Relaxed structures: SbTe

The amount of Bi in SbTe was varied, by putting it in place of one Sb atom (site 3 of 3) in cells of 48 and 12 atoms. In each cell the atoms and the lattice relaxed.

Bi substituting for Sb (site 3 of 3) in SbTe (P-3m1), 4.17% Bi, relaxed in PBE+D3(BJ) (VASP):
{"group": "P3m1", "cell": {"a": 8.608, "c": 23.365}, "sites": [["Bi", "1a", 0, 0, 0.5351], ["Sb", "1a", 0, 0, 0.2932], ["Sb", "1b", "1/3", "2/3", 0.1268], ["Sb", "1b", "1/3", "2/3", 0.8746], ["Sb", "1c", "2/3", "1/3", 0.4662], ["Sb", "1c", "2/3", "1/3", 0.7096], ["Sb", "3d", 0.0012, 0.5006, 0.5324], ["Sb", "3d", 0.1667, 0.3334, 0.7067], ["Sb", "3d", 0.1687, 0.3374, 0.4651], ["Sb", "3d", 0.3332, 0.1666, 0.8733], ["Sb", "3d", 0.3335, 0.1667, 0.1268], ["Sb", "3d", 0.5001, 0.0001, 0.293], ["Te", "1a", 0, 0, 0.054], ["Te", "1a", 0, 0, 0.7896], ["Te", "1b", "1/3", "2/3", 0.3658], ["Te", "1b", "1/3", "2/3", 0.6333], ["Te", "1c", "2/3", "1/3", 0.2101], ["Te", "1c", "2/3", "1/3", 0.9461], ["Te", "3d", 0, 0.5, 0.054], ["Te", "3d", 0.0011, 0.5005, 0.79], ["Te", "3d", 0.1663, 0.3327, 0.9464], ["Te", "3d", 0.1666, 0.3331, 0.2102], ["Te", "3d", 0.3335, 0.1668, 0.3662], ["Te", "3d", 0.3362, 0.1681, 0.6345]]}

Bi substituting for Sb (site 3 of 3) in SbTe (P-3m1), 16.7% Bi, relaxed in PBE+D3(BJ) (VASP) (doubtful):
12
Lattice="4.3168 0 0 -2.1584 3.7384 0 0 0 23.4073" pbc="T T T"
Te 0 2.492 1.258
Sb 0 0 2.955
Te 2.158 1.246 4.883
Sb 0 2.492 6.825
Te 0 0 8.523
Sb 2.158 1.246 10.813
Bi 0 2.492 12.464
Te 0 0 14.909
Sb 2.158 1.246 16.622
Te 0 2.492 18.529
Sb 0 0 20.487
Te 2.158 1.246 22.176
